Relaxed structures: CdBi2O4

In CdBi2O4, every Cd atom was replaced by Mg, Zn, Hg or Pb. Each began in the structure of CdBi2O4, and the atoms and the lattice relaxed within its symmetry.

CdBi2O4 (C2/m), unstable to distortion according to a learned potential, relaxed in PBEsol:
{"group": "C2/m", "cell": {"a": 11.616, "b": 3.4, "c": 6.429, "beta": 120.24}, "sites": [["Bi", "4i", 0.1952, 0.5, 0.6848], ["Cd", "2a", 0, 0, 0], ["O", "4i", 0.1382, 0, 0.3901], ["O", "4i", 0.1674, 0.5, 0.068]]}

CdBi2O4 (C2/m), unstable to distortion according to a learned potential, relaxed in r2SCAN:
{"group": "C2/m", "cell": {"a": 11.726, "b": 3.39, "c": 6.524, "beta": 120.71}, "sites": [["Bi", "4i", 0.1966, 0.5, 0.6829], ["Cd", "2a", 0, 0, 0], ["O", "4i", 0.1401, 0, 0.39], ["O", "4i", 0.168, 0.5, 0.0727]]}

CdBi2O4 (C2/m), unstable to distortion according to a learned potential, relaxed in r2SCAN+rVV10:
{"group": "C2/m", "cell": {"a": 11.31, "b": 3.384, "c": 6.459, "beta": 119.45}, "sites": [["Bi", "4i", 0.1917, 0.5, 0.6815], ["Cd", "2a", 0, 0, 0], ["O", "4i", 0.1374, 0, 0.3919], ["O", "4i", 0.1694, 0.5, 0.0754]]}

MgBi2O4 (C2/m), unstable to distortion according to a learned potential, relaxed in HSE06:
{"group": "C2/m", "cell": {"a": 11.574, "b": 3.266, "c": 6.553, "beta": 124.13}, "sites": [["Bi", "4i", 0.1972, 0.5, 0.7177], ["Mg", "2a", 0, 0, 0], ["O", "4i", 0.1338, 0, 0.8917], ["O", "4i", 0.151, 0.5, 0.2422]]}

MgBi2O4 (C2/m), unstable to distortion according to a learned potential, relaxed in PBEsol:
{"group": "C2/m", "cell": {"a": 11.169, "b": 3.279, "c": 6.405, "beta": 122.39}, "sites": [["Bi", "4i", 0.1906, 0.5, 0.679], ["Mg", "2a", 0, 0, 0], ["O", "4i", 0.1283, 0, 0.3767], ["O", "4i", 0.1514, 0.5, 0.0551]]}

MgBi2O4 (C2/m), unstable to distortion according to a learned potential, relaxed in r2SCAN:
{"group": "C2/m", "cell": {"a": 11.397, "b": 3.274, "c": 6.5, "beta": 123.63}, "sites": [["Bi", "4i", 0.1932, 0.5, 0.677], ["Mg", "2a", 0, 0, 0], ["O", "4i", 0.1309, 0, 0.3757], ["O", "4i", 0.151, 0.5, 0.0579]]}

MgBi2O4 (C2/m), unstable to distortion according to a learned potential, relaxed in r2SCAN+rVV10:
{"group": "C2/m", "cell": {"a": 11.143, "b": 3.264, "c": 6.439, "beta": 122.81}, "sites": [["Bi", "4i", 0.1902, 0.5, 0.6771], ["Mg", "2a", 0, 0, 0], ["O", "4i", 0.1289, 0, 0.3756], ["O", "4i", 0.152, 0.5, 0.058]]}

ZnBi2O4 (C2/m), unstable to distortion according to a learned potential, relaxed in PBEsol:
{"group": "C2/m", "cell": {"a": 11.248, "b": 3.418, "c": 6.344, "beta": 120.98}, "sites": [["Bi", "4i", 0.1927, 0.5, 0.7027], ["O", "4i", 0.1327, 0, 0.9083], ["O", "4i", 0.1701, 0.5, 0.2836], ["Zn", "2a", 0, 0, 0]]}

ZnBi2O4 (C2/m), unstable to distortion according to a learned potential, relaxed in r2SCAN:
{"group": "C2/m", "cell": {"a": 11.273, "b": 3.422, "c": 6.427, "beta": 119.98}, "sites": [["Bi", "4i", 0.1954, 0.5, 0.7073], ["O", "4i", 0.1355, 0, 0.9175], ["O", "4i", 0.1728, 0.5, 0.2874], ["Zn", "2a", 0, 0, 0]]}

ZnBi2O4 (C2/m), unstable to distortion according to a learned potential, relaxed in r2SCAN+rVV10 (doubtful: it relaxed to a cell whose proportions differ from the given one's by over 8%):
{"group": "C2/m", "cell": {"a": 11.294, "b": 3.373, "c": 6.36, "beta": 123.0}, "sites": [["Bi", "4i", 0.1907, 0.5, 0.7011], ["O", "4i", 0.131, 0, 0.9012], ["O", "4i", 0.1666, 0.5, 0.2736], ["Zn", "2a", 0, 0, 0]]}

HgBi2O4 (C2/m), relaxed in PBEsol:
{"group": "C2/m", "cell": {"a": 12.186, "b": 3.573, "c": 6.433, "beta": 111.64}, "sites": [["Bi", "4i", 0.2061, 0.5, 0.7116], ["Hg", "2a", 0, 0, 0], ["O", "4i", 0.1519, 0, 0.9519], ["O", "4i", 0.196, 0.5, 0.3289]]}

HgBi2O4 (C2/m), relaxed in r2SCAN:
{"group": "C2/m", "cell": {"a": 12.23, "b": 3.587, "c": 6.46, "beta": 112.29}, "sites": [["Bi", "4i", 0.2047, 0.5, 0.709], ["Hg", "2a", 0, 0, 0], ["O", "4i", 0.153, 0, 0.9577], ["O", "4i", 0.2001, 0.5, 0.3307]]}

HgBi2O4 (C2/m), relaxed in r2SCAN+rVV10 (doubtful: it relaxed to a cell whose proportions differ from the given one's by over 8%):
{"group": "C2/m", "cell": {"a": 12.086, "b": 3.573, "c": 6.356, "beta": 115.31}, "sites": [["Bi", "4i", 0.1979, 0.5, 0.7008], ["Hg", "2a", 0, 0, 0], ["O", "4i", 0.1514, 0, 0.9472], ["O", "4i", 0.201, 0.5, 0.3243]]}

PbBi2O4 (C2/m), unstable to distortion according to a learned potential, relaxed in PBEsol:
{"group": "C2/m", "cell": {"a": 12.603, "b": 3.449, "c": 6.566, "beta": 117.23}, "sites": [["Bi", "4i", 0.2097, 0.5, 0.6941], ["O", "4i", 0.1497, 0, 0.4159], ["O", "4i", 0.1679, 0.5, 0.0751], ["Pb", "2a", 0, 0, 0]]}

PbBi2O4 (C2/m), unstable to distortion according to a learned potential, relaxed in r2SCAN:
{"group": "C2/m", "cell": {"a": 12.387, "b": 3.452, "c": 6.679, "beta": 117.09}, "sites": [["Bi", "4i", 0.2058, 0.5, 0.6872], ["O", "4i", 0.1502, 0, 0.4135], ["O", "4i", 0.1734, 0.5, 0.0886], ["Pb", "2a", 0, 0, 0]]}

PbBi2O4 (C2/m), unstable to distortion according to a learned potential, relaxed in r2SCAN+rVV10 (doubtful: it relaxed to a cell whose proportions differ from the given one's by over 8%):
{"group": "C2/m", "cell": {"a": 11.692, "b": 3.455, "c": 6.599, "beta": 115.34}, "sites": [["Bi", "4i", 0.197, 0.5, 0.6831], ["O", "4i", 0.1465, 0, 0.4129], ["O", "4i", 0.1796, 0.5, 0.096], ["Pb", "2a", 0, 0, 0]]}

MgBi2O4 (C2/m), held on the lattice of CdBi2O4, relaxed in HSE06:
{"group": "C2/m", "cell": {"a": 12.195, "b": 3.382, "c": 6.577, "beta": 122.24}, "sites": [["Bi", "4i", 0.2121, 0.5, 0.6904], ["Mg", "2a", 0, 0, 0], ["O", "4i", 0.1368, 0, 0.3832], ["O", "4i", 0.1474, 0.5, 0.0605]]}

MgBi2O4 (C2/m), held on the lattice of CdBi2O4, relaxed in PBEsol:
{"group": "C2/m", "cell": {"a": 11.616, "b": 3.4, "c": 6.429, "beta": 120.24}, "sites": [["Bi", "4i", 0.2028, 0.5, 0.6888], ["Mg", "2a", 0, 0, 0], ["O", "4i", 0.1307, 0, 0.3816], ["O", "4i", 0.15, 0.5, 0.0559]]}

MgBi2O4 (C2/m), held on the lattice of CdBi2O4, relaxed in r2SCAN:
{"group": "C2/m", "cell": {"a": 11.728, "b": 3.39, "c": 6.525, "beta": 120.72}, "sites": [["Bi", "4i", 0.2048, 0.5, 0.6878], ["Mg", "2a", 0, 0, 0], ["O", "4i", 0.1327, 0, 0.3814], ["O", "4i", 0.15, 0.5, 0.0607]]}

MgBi2O4 (C2/m), held on the lattice of CdBi2O4, relaxed in r2SCAN+rVV10:
{"group": "C2/m", "cell": {"a": 11.312, "b": 3.384, "c": 6.459, "beta": 119.46}, "sites": [["Bi", "4i", 0.1994, 0.5, 0.6864], ["Mg", "2a", 0, 0, 0], ["O", "4i", 0.1296, 0, 0.3806], ["O", "4i", 0.1525, 0.5, 0.0619]]}
